Crystal record: Ga2Ge3S3Te3 (R3m)

Ga2Ge3S3Te3 was derived from Sc2Ge3S3Te3 (R3m; itself made from Ge3Sb2Te6 by substitution) by replacing Sc by Ga.

We optimised the atoms and lattice with plane-wave r2SCAN+rVV10 in our DFT code, keeping the symmetry. For comparison we relaxed it with rVV10 (our DFT code).

Computing times, on virtual CPUs of a shared AMD EPYC server
Method | k-points | One run
r2SCAN+rVV10 (our DFT code) | 9×9×9 | 2 min on 2 CPUs
r2SCAN+rVV10 (VASP) | 9×9×9 | not given
rVV10 (our DFT code) | 9×9×9 | 2.3 min on 1 CPU
r2SCAN+SOC (our DFT code) | 9×9×9 | 2.8 min on 4 CPUs
HSE06 (our DFT code) | 9×9×9 | 2.3 min on 16 CPUs
HSE12s (our DFT code) | 5×5×5 | 49 s on 6 CPUs
One run is the wall time to compute the 11-atom cell from scratch, at fixed geometry with those k-points, plus any analysis of its bands, orbitals and charges, which differs between methods.

The formation energy's elemental references include the S8 molecule. The density of states is a broadened average over interpolated bands, and can be 20% or more from the value at the Fermi level itself.

{"space_group": "R3m (No. 160, hexagonal axes)", "abc_angstrom": [3.866, 3.866, 59.446], "angles": [90, 90, 120], "sites": [["S", "3a", 0, 0, 0.2702], ["S", "3a", 0, 0, 0.1054], ["S", "3a", 0, 0, 0.9925], ["Ga", "3a", 0, 0, 0.9183], ["Ga", "3a", 0, 0, 0.1898], ["Ge", "3a", 0, 0, 0.4586], ["Ge", "3a", 0, 0, 0.7346], ["Ge", "3a", 0, 0, 0.6398], ["Te", "3a", 0, 0, 0.5533], ["Te", "3a", 0, 0, 0.8308], ["Te", "3a", 0, 0, 0.3757]]}

Property | r2SCAN+rVV10 | rVV10
Formation energy (eV/atom) | −0.234 | −0.264
Volume per atom (Å³) | 23.32 | 24.81
Density of states within 0.4 eV of E_F (states/eV per atom) | 0.21 | 0.29

It has no band gap in r2SCAN+rVV10. It has none in HSE06 either.